Crystal record: Cu2MnFeO4 (C2/c)

The starting structure is that of Li2MnFeO4 (C2/c), with Li replaced by Cu.

VASP relaxed the atoms and the lattice in PBE+U, with PBE PAW potentials (O, Mn_pv, Fe_pv, Cu), a 520 eV cutoff, Gaussian smearing of 0.05 eV, U = 3.9 eV on Mn d, U = 5.3 eV on Fe d and 5×5×5 k-points along the computed cell's own vectors. r2SCAN was run once at that geometry, with no U, from the same starting spins. The spins are collinear and spin–orbit coupling is left out, so no moment has an orbital part. An atom's moment is the part within a sphere round it, so the atoms' moments needn't add up to the cell's. In a test, such moments on V to Ni lay typically 0.2 to 0.4 μB from measured ordered moments. In a test, a search of spin orders like the one below ended with antiparallel spins for three in four known antiferromagnets, and with parallel ones for seven in eight ferromagnets.

Computing times, on virtual CPUs of a shared server
Method | k-points | Work | Runs | Total CPU time
PBE+U (VASP) | 5×5×5 | 1 cell of 16 atoms, relaxed | 6 | 21 h
r2SCAN (VASP) | 5×5×5 | 1 cell of 16 atoms, fixed geometry | 1 | 7.1 h
A total includes any relaxation, mostly from another method's geometry, and further runs for band edges, spin states, other properties or references, whose cells and meshes can differ.

In a metal, r2SCAN tends to overstate moments. The PBE+U formation energy is against the pure elements, each relaxed by the same method but with no U on Mn or Fe. It includes the fitted corrections of Wang et al. (2021) that the Materials Project uses: −0.687 eV for each O, −1.668 eV for each Mn and −2.256 eV for each Fe. In a test on known compounds, such values lay typically 0.05 eV per atom from measured enthalpies, and over 0.18 in one case of ten. It doesn't show whether the crystal is stable against other compounds.

The crystal is monoclinic, C2/c (No. 15), with a = 8.278 Å, b = 8.290 Å, c = 6.497 Å, β = 129.4°. These and the sites are of the conventional cell, and the computed one has 16 atoms.

Element | Site | Position | Spin moment in PBE+U (μB) | Spin moment in r2SCAN (μB)
O | 8f | 0.0439, 0.7383, 0.0680 | −0.12 | 0.09
O | 8f | 0.2216, 0.0100, 0.4204 | −0.10 | 0.15
Mn | 4c | 1/4, 1/4, 0 | 4.47 | 4.31
Fe | 4a | 0, 0, 0 | 3.69 | 3.86
Cu | 4d | 1/4, 3/4, 0 | −0.46 | −0.44
Cu | 4b | 0, 1/2, 0 | −0.48 | 0.48

Property | Method and value
Net spin moment of the 16-atom cell | PBE+U gives 14.00 μB, r2SCAN gives 17.99 μB
Formation energy | PBE+U gives −1.298 eV/atom
Volume | PBE+U gives 10.77 Å³ per atom

In PBE+U the state given has antiparallel spins that don't cancel, and no gap or one of under 0.1 eV. Its spins started with sizes of 5 μB on Mn, 5 μB on Fe and 1 μB on Cu. The crystal was first relaxed from a start with parallel spins, and two other patterns of signs were then tried at that geometry. The first state is the one given. The nearest other had antiparallel spins that cancel, and lay 132 meV per atom of Cu, Fe or Mn above it. An order that wasn't tried may lie lower. The relaxation kept the symmetry of the atoms and their starting spins. Any distortions of under 0.02 Å were then averaged out. r2SCAN reached another spin state than PBE+U did.